Orthorhombic Ir4CuAl3 from first principles

Ir4CuAl3 was built from Ag4CuAl3 (P2/m; itself made from Ag by substitution) by replacing Ag by Ir.

Method
The DFT code relaxed the cell in r2SCAN, with the DFT code's soft PAW datasets, plane waves to 500 eV, Gaussian smearing of 0.1 eV. A copy was also relaxed with PBEsol and the machine-learned potential SevenNet-0.

Computing times, on virtual CPUs of a shared AMD EPYC server
Method | k-points | One run
r2SCAN | 8×12×4 | 87 s on 1 CPU
PBEsol | 8×12×4 | 48 s on 1 CPU
r2SCAN (second run) | 8×12×4 | 1.9 min on 2 CPUs
HSE03 | 7×10×3 | 67 s on 4 CPUs
SevenNet-0 | n/a | under 1 s on 1 CPU
One run is the wall time to compute the 8-atom cell from scratch, at fixed geometry with those k-points, plus any analysis of its bands, orbitals and charges, which differs between methods.

The density of states is a broadened average over interpolated bands, and can be 20% or more from the value at the Fermi level itself.

Properties
Formation energy (eV/atom): r2SCAN gives −0.767, PBEsol gives −0.674, SevenNet-0 gives −0.667
Volume per atom (Å³): r2SCAN gives 13.25, PBEsol gives 13.18, SevenNet-0 gives 13.75
Bulk modulus (GPa): r2SCAN gives 252, PBEsol gives 251, SevenNet-0 gives 255
Density of states at E_F (states/eV per atom): r2SCAN gives 0.36, PBEsol gives 0.38
Shear modulus (GPa): r2SCAN gives 121, PBEsol gives 116, SevenNet-0 gives 39
Debye temperature from elasticity (K): r2SCAN gives 409, PBEsol gives 400, SevenNet-0 gives 236

It has no band gap in r2SCAN, and the states at the Fermi level are mainly Ir d. It has none in HSE03 either.

Stability
At 0 K, PBEsol finds no imaginary vibration at the zone centre.

Structure
The crystal is orthorhombic (Pmmm). Its primitive cell in JSON:
{"lattice_angstrom": [[4.2126, 0.0, 0.0014], [0.0, 2.9836, 0.0], [-0.0029, 0.0, 8.4348]], "species": ["Al", "Al", "Al", "Cu", "Ir", "Ir", "Ir", "Ir"], "fractional": [[0.0, 0.5, 0.7456], [0.5, 0.5, 0.0], [0.0, 0.5, 0.2544], [0.5, 0.5, 0.5], [0.0, 0.0, 0.0], [0.0, 0.0, 0.5], [0.5, 0.0, 0.2459], [0.5, 0.0, 0.7541]]}